Relaxed structures: HfZrGe2O8

In HfZrGe2O8, one Ge atom in 4 (site 1 of 2) was replaced by Si or Ga. All runs used one cell of 24 atoms, in which the atoms and the lattice relaxed.

Si substituting for Ge (site 1 of 2) in HfZrGe2O8 (I-4), 1 in 4, relaxed in PBE (VASP):
24
Lattice="5.3136 -2.4328 -2.4336 -5.3136 -2.4328 -2.4336 0 4.8667 -4.8683" pbc="T T T"
Hf 0.001 -2.409 -7.307
Hf 0.001 2.41 -7.296
O 1.826 1.221 -6.496
O -1.783 -1.598 -6.184
O -0.844 0.829 -6.194
O -1.82 3.239 -6.084
O 4.469 1.605 -5.975
O 0.849 -1.334 -5.697
O -3.487 1.214 -5.673
O 0.866 3.544 -5.718
Ge -0.001 -0.003 -4.858
Si -2.654 2.434 -4.868
Zr 2.657 2.434 -4.868
O 0.849 -3.531 -4.038
O -3.537 -1.121 -4.034
O 0.866 1.324 -4.018
O 4.443 -1.582 -3.766
O -1.82 1.628 -3.652
O -1.783 -3.267 -3.551
O -0.87 -0.85 -3.536
O 1.777 -1.312 -3.267
Zr -2.657 0 -2.434
Ge 2.655 0 -2.434
Ge -0.001 0.004 -0.01

Ga substituting for Ge (site 1 of 2) in HfZrGe2O8 (I-4), 1 in 4, spin-polarized, relaxed in PBE (VASP):
24
Lattice="5.3126 -2.4637 -2.4641 -5.3126 -2.4637 -2.4641 0 4.9266 -4.9275" pbc="T T T"
Ge -0.001 0.015 -9.826
Ga 2.648 -0.001 -7.392
Hf 0 2.483 -7.368
O 1.743 1.402 -6.525
O -1.774 -1.614 -6.252
O -0.873 0.864 -6.253
O -1.749 3.325 -6.327
O 4.439 1.598 -6.066
O 0.873 -1.329 -5.805
O -3.57 1.061 -5.794
O 0.862 3.644 -5.781
Ge -0.001 -0.016 -4.957
Ge -2.646 -2.464 -4.928
Zr 2.623 2.463 -4.928
O 0.873 -3.599 -4.051
O -3.532 -1.143 -4.086
O 0.862 1.283 -4.074
O 4.45 -1.593 -3.749
O -1.774 -3.313 -3.604
O -0.862 -0.871 -3.643
O -1.749 1.601 -3.528
O 1.78 -1.321 -3.306
Zr -2.623 0 -2.464
Hf 0 2.443 -2.487
